Relaxed structures: MnFe2Pt2Ni5

One point defect at a time was put into MnFe2Pt2Ni5: Pt-on-Ni antisite (next to 4 Fe, 3 Mn, 4 Ni and 1 Pt); Pt vacancy. The perfect cell has 30 atoms. Its lattice was held, and the atoms relaxed.

MnFe2Pt2Ni5 (C2/m), spin-polarized, relaxed in r2SCAN:
{"group": "C2/m", "cell": {"a": 7.996, "b": 3.724, "c": 8.252, "beta": 93.09}, "sites": [["Fe", "4i", 0.1099, 0, 0.7992], ["Mn", "2b", 0, 0.5, 0], ["Ni", "2c", 0, 0, 0.5], ["Ni", "4i", 0.0942, 0.5, 0.2889], ["Ni", "4i", 0.1932, 0, 0.0944], ["Pt", "4i", 0.199, 0.5, 0.6092]]}

A neutral Pt-on-Ni antisite (next to 4 Fe, 3 Mn, 4 Ni and 1 Pt) in MnFe2Pt2Ni5 (C2/m), 30-atom cell, spin-polarized, relaxed in r2SCAN:
30
Lattice="3.9967 5.5863 -0.0996 -3.9967 5.5863 0.0996 -0.2399 0 8.249" pbc="T T T"
Mn 0.048 1.908 0.021
Mn -0.054 5.586 0.003
Mn 0.048 9.265 0.021
Ni 1.516 3.717 0.763
Ni -2.472 5.586 0.846
Ni 1.516 7.456 0.763
Fe 3.115 5.586 1.646
Fe -0.93 3.726 1.68
Fe -0.93 7.446 1.68
Ni 0.69 1.867 2.379
Ni 0.683 5.586 2.354
Ni 0.69 9.306 2.379
Pt 2.318 3.719 3.165
Pt 2.318 7.454 3.165
Pt -1.68 5.586 3.263
Ni -0.125 3.715 4.109
Ni -0.125 7.458 4.109
Ni -4.115 5.586 4.238
Pt 1.41 5.586 4.912
Pt -2.554 3.726 5.082
Pt -2.554 7.447 5.082
Ni -0.924 1.878 5.869
Ni -0.931 5.586 5.876
Ni -0.924 9.294 5.869
Fe 0.647 3.716 6.538
Fe 0.647 7.457 6.538
Fe -3.269 5.586 6.67
Pt 2.242 5.586 7.431
Ni -1.768 3.715 7.504
Ni -1.768 7.457 7.504

A neutral Pt-on-Ni antisite (next to 4 Fe, 3 Mn, 4 Ni and 1 Pt) in MnFe2Pt2Ni5 (C2/m), 30-atom cell, spin-polarized, relaxed in PBEsol:
30
Lattice="3.9969 5.4871 -0.0472 -3.9969 5.4871 0.0472 -0.1348 0 8.1267" pbc="T T T"
Mn 0.038 1.866 0.02
Mn -0.05 5.487 0.004
Mn 0.038 9.108 0.02
Ni 1.545 3.639 0.769
Ni -2.438 5.487 0.798
Ni 1.545 7.335 0.769
Fe -0.866 3.66 1.619
Fe 3.179 5.487 1.634
Fe -0.866 7.314 1.619
Ni 0.745 1.829 2.339
Ni 0.739 5.487 2.312
Ni 0.745 9.145 2.339
Pt 2.375 3.654 3.145
Pt 2.375 7.321 3.145
Pt -1.622 5.487 3.191
Ni -0.071 3.648 4.048
Ni -0.071 7.326 4.048
Ni -4.062 5.487 4.125
Pt 1.455 5.487 4.867
Pt -2.504 3.66 4.98
Pt -2.504 7.315 4.98
Ni -0.873 1.844 5.779
Ni -0.88 5.487 5.794
Ni -0.873 9.13 5.779
Fe 0.69 3.645 6.483
Fe 0.69 7.329 6.483
Fe -3.225 5.487 6.559
Ni -1.693 3.651 7.38
Pt 2.315 5.487 7.354
Ni -1.693 7.323 7.38

A neutral Pt vacancy in MnFe2Pt2Ni5 (C2/m), 30-atom cell, spin-polarized, relaxed in r2SCAN:
29
Lattice="3.9967 5.5863 -0.0996 -3.9967 5.5863 0.0996 -0.2399 0 8.249" pbc="T T T"
Ni 1.515 3.725 0.739
Ni 1.515 7.447 0.739
Ni -2.485 5.586 0.852
Fe 3.045 5.586 1.585
Fe -0.943 3.689 1.706
Fe -0.943 7.484 1.706
Ni 0.666 1.865 2.387
Ni 0.66 5.586 2.361
Ni 0.666 9.308 2.387
Pt 2.274 3.793 3.226
Pt 2.274 7.379 3.226
Pt -1.67 5.586 3.279
Ni -0.12 0 4.145
Ni -0.102 3.736 4.144
Ni -0.102 7.437 4.144
Pt -2.532 3.709 5.088
Pt -2.532 7.464 5.088
Ni -0.816 5.586 5.821
Ni -0.944 1.799 5.855
Ni -0.944 9.373 5.855
Fe 0.714 3.765 6.525
Fe 0.714 7.408 6.525
Fe -3.287 5.586 6.649
Ni 2.199 5.586 7.355
Ni -1.743 3.712 7.509
Ni -1.743 7.461 7.509
Mn -0.236 1.85 8.233
Mn -0.251 5.586 8.245
Mn -0.236 9.323 8.233

A neutral Pt vacancy in MnFe2Pt2Ni5 (C2/m), 30-atom cell, spin-polarized, relaxed in PBEsol:
29
Lattice="3.9969 5.4871 -0.0472 -3.9969 5.4871 0.0472 -0.1348 0 8.1267" pbc="T T T"
Ni 1.547 3.668 0.743
Ni 1.547 7.306 0.743
Ni -2.445 5.487 0.799
Fe 3.116 5.487 1.576
Fe -0.899 3.615 1.658
Fe -0.899 7.359 1.658
Ni 0.713 1.839 2.35
Ni 0.703 5.487 2.315
Ni 0.713 9.135 2.35
Pt 2.324 3.738 3.208
Pt -1.629 5.487 3.203
Pt 2.324 7.236 3.208
Ni -0.059 3.678 4.085
Ni 3.925 5.487 4.053
Ni -0.059 7.296 4.085
Pt -2.491 3.635 4.988
Pt -2.491 7.339 4.988
Ni -0.797 5.487 5.739
Ni -0.883 1.778 5.771
Ni -0.883 9.196 5.771
Fe 0.776 3.735 6.44
Fe 0.776 7.239 6.44
Fe -3.244 5.487 6.538
Ni 2.305 5.487 7.301
Ni -1.664 3.647 7.381
Ni -1.664 7.327 7.381
Mn -0.118 1.833 8.107
Mn -0.145 5.487 8.122
Mn -0.118 9.141 8.107
